Relaxed structures: ScPb2BiO6

In ScPb2BiO6, every Pb atom was replaced by Sr or Sn. Each began in the structure of ScPb2BiO6, and the atoms and the lattice relaxed within its symmetry.

ScSr2BiO6 (Imm2), unstable to distortion according to a learned potential, relaxed in PBE (GPAW):
{"group": "Imm2", "cell": {"a": 5.881, "b": 8.319, "c": 5.886}, "sites": [["Bi", "2b", 0, 0.5, 0.0055], ["O", "4c", 0.2469, 0, 0.7527], ["O", "4c", 0.2486, 0.5, 0.7513], ["O", "4d", 0, 0.2492, 0.9999], ["Sc", "2a", 0, 0, 0.0068], ["Sr", "4d", 0, 0.2499, 0.5148]]}
